Relaxed structures: Y8PSe4S3

One point defect at a time was put into Y8PSe4S3: S vacancy; P-on-Se antisite (site 1 of 2); C interstitial. The perfect cell has 32 atoms. Its lattice was held, and the atoms relaxed.

Y8PSe4S3 (R-3m), relaxed in r2SCAN:
{"group": "R-3m", "cell": {"a": 7.968, "c": 19.896}, "sites": [["P", "3a", 0, 0, 0], ["S", "9e", 0, 0.5, 0], ["Se", "3b", 0, 0, 0.5], ["Se", "9d", 0, 0.5, 0.5], ["Y", "6c", 0, 0, 0.2584], ["Y", "18h", 0.0036, 0.5018, 0.7416]]}

Y8PSe4S3 (R-3m), relaxed in PBEsol:
{"group": "R-3m", "cell": {"a": 7.867, "c": 19.65}, "sites": [["P", "3a", 0, 0, 0], ["S", "9e", 0, 0.5, 0], ["Se", "3b", 0, 0, 0.5], ["Se", "9d", 0, 0.5, 0.5], ["Y", "6c", 0, 0, 0.2579], ["Y", "18h", 0.002, 0.501, 0.7422]]}

A neutral S vacancy in Y8PSe4S3 (R-3m), 32-atom cell, relaxed in r2SCAN:
{"group": "C2/m", "cell": {"a": 13.802, "b": 7.968, "c": 14.039, "beta": 109.13}, "sites": [["P", "2a", 0, 0, 0], ["P", "2d", 0, 0.5, 0.5], ["S", "2b", 0, 0.5, 0], ["S", "4e", 0.25, 0.25, 0], ["S", "4f", 0.25, 0.25, 0.5], ["Se", "4i", 0.2487, 0.5, 0.7474], ["Se", "4i", 0.25, 0.5, 0.2497], ["Se", "8j", 0, 0.2496, 0.7499], ["Y", "4i", 0.1274, 0, 0.8877], ["Y", "4i", 0.1278, 0.5, 0.3881], ["Y", "4i", 0.1287, 0.5, 0.8854], ["Y", "4i", 0.1306, 0, 0.3861], ["Y", "8j", 0.1205, 0.2463, 0.1142], ["Y", "8j", 0.1207, 0.252, 0.6133]]}

A neutral S vacancy in Y8PSe4S3 (R-3m), 32-atom cell, relaxed in PBEsol:
{"group": "C2/m", "cell": {"a": 13.626, "b": 7.867, "c": 13.865, "beta": 109.12}, "sites": [["P", "2a", 0, 0, 0], ["P", "2d", 0, 0.5, 0.5], ["S", "2b", 0, 0.5, 0], ["S", "4e", 0.25, 0.25, 0], ["S", "4f", 0.25, 0.25, 0.5], ["Se", "4i", 0.2489, 0.5, 0.7479], ["Se", "4i", 0.2497, 0, 0.7498], ["Se", "8j", 0, 0.2494, 0.2505], ["Y", "4i", 0.128, 0, 0.8868], ["Y", "4i", 0.1283, 0.5, 0.3872], ["Y", "4i", 0.1284, 0.5, 0.8847], ["Y", "4i", 0.131, 0, 0.3849], ["Y", "8j", 0.1212, 0.2477, 0.1152], ["Y", "8j", 0.122, 0.2527, 0.6147]]}

A neutral P-on-Se antisite (site 1 of 2) in Y8PSe4S3 (R-3m), 32-atom cell, relaxed in r2SCAN:
{"group": "R-3m", "cell": {"a": 7.968, "c": 39.793}, "sites": [["P", "3b", 0, 0, 0.5], ["P", "6c", 0, 0, 0.2486], ["S", "18h", 0.0002, 0.5001, 0.7501], ["Se", "3a", 0, 0, 0], ["Se", "9d", 0, 0.5, 0.5], ["Se", "9e", 0, 0.5, 0], ["Y", "6c", 0, 0, 0.121], ["Y", "6c", 0, 0, 0.3791], ["Y", "18h", 0.0033, 0.5016, 0.3792], ["Y", "18h", 0.0081, 0.504, 0.1229]]}

A neutral P-on-Se antisite (site 1 of 2) in Y8PSe4S3 (R-3m), 32-atom cell, relaxed in PBEsol:
{"group": "R-3m", "cell": {"a": 7.867, "c": 39.3}, "sites": [["P", "3a", 0, 0, 0], ["P", "6c", 0, 0, 0.2514], ["S", "18h", 0, 0.5, 0.7499], ["Se", "3b", 0, 0, 0.5], ["Se", "9d", 0, 0.5, 0.5], ["Se", "9e", 0, 0.5, 0], ["Y", "6c", 0, 0, 0.1211], ["Y", "6c", 0, 0, 0.3788], ["Y", "18h", 0.0022, 0.5011, 0.879], ["Y", "18h", 0.0082, 0.5041, 0.623]]}

A neutral C interstitial in Y8PSe4S3 (R-3m), 32-atom cell, relaxed in r2SCAN:
33
Lattice="3.9842 6.9008 0 3.9842 -6.9008 0 0 -4.6005 -13.2642" pbc="T T T"
P 0.026 -4.616 -13.249
S 2.039 -1.177 -13.235
Y 4.02 -9.231 -11.769
Y 2.005 -5.758 -11.772
Y 6.02 -5.767 -11.769
Y 4.028 -2.325 -11.797
Se 3.986 -6.902 -9.96
Se 2.033 -3.46 -10.005
Se 6.012 -3.471 -9.991
Se 4.013 -0.031 -10.005
Y 4.07 2.251 -8.262
Y 4.011 -4.513 -8.183
Y 2.029 -1.172 -8.21
Y 5.914 -1.217 -8.183
S 6.047 -5.587 -6.772
S 7.863 -2.443 -6.772
S 2.106 -5.816 -6.656
P 3.955 -2.283 -6.638
C 2.461 -1.421 -5.967
Y 4.459 -7.175 -5.231
Y 5.932 -3.425 -5.155
Y 2.022 -3.489 -5.116
Y 4.032 -0.006 -5.116
Se 4.043 -4.702 -3.361
Se 6.094 -1.15 -3.361
Se 3.994 2.295 -3.304
Se 2.078 -1.199 -3.063
Y 4.099 -2.366 -1.499
Y 2 1.139 -1.46
Y 6.04 1.114 -1.514
Y 3.998 4.599 -1.46
S 2.045 -3.466 -0.013
S 4.024 -0.038 -0.013

A neutral C interstitial in Y8PSe4S3 (R-3m), 32-atom cell, relaxed in PBEsol:
33
Lattice="3.9336 6.8132 0 3.9336 -6.8132 0 0 -4.5422 -13.1" pbc="T T T"
P 0.022 -4.555 -13.086
S 2.014 -1.163 -13.068
Y 3.965 -9.106 -11.609
Y 1.986 -5.689 -11.621
Y 5.935 -5.694 -11.609
Y 3.987 -2.302 -11.645
Se 2.014 -3.414 -9.886
Se 5.941 -3.43 -9.851
Se 3.963 -0.037 -9.886
Se 3.933 -6.813 -9.843
Y 4.04 2.21 -8.152
Y 3.95 -4.488 -8.09
Y 5.862 -1.177 -8.09
Y 1.988 -1.148 -8.133
S 5.976 -5.52 -6.687
S 7.769 -2.416 -6.687
S 2.094 -5.751 -6.553
P 3.898 -2.251 -6.548
C 2.418 -1.396 -5.896
Y 4.373 -7.067 -5.171
Y 5.879 -3.394 -5.063
Y 1.969 -3.462 -5.048
Y 3.983 0.026 -5.048
Se 3.983 -4.652 -3.324
Se 6.02 -1.123 -3.324
Se 3.939 2.268 -3.251
Se 2.054 -1.186 -3.05
Y 4.046 -2.336 -1.493
Y 1.981 1.125 -1.452
Y 5.948 1.108 -1.5
Y 3.95 4.535 -1.452
S 2.023 -3.418 -0.017
S 3.972 -0.042 -0.017
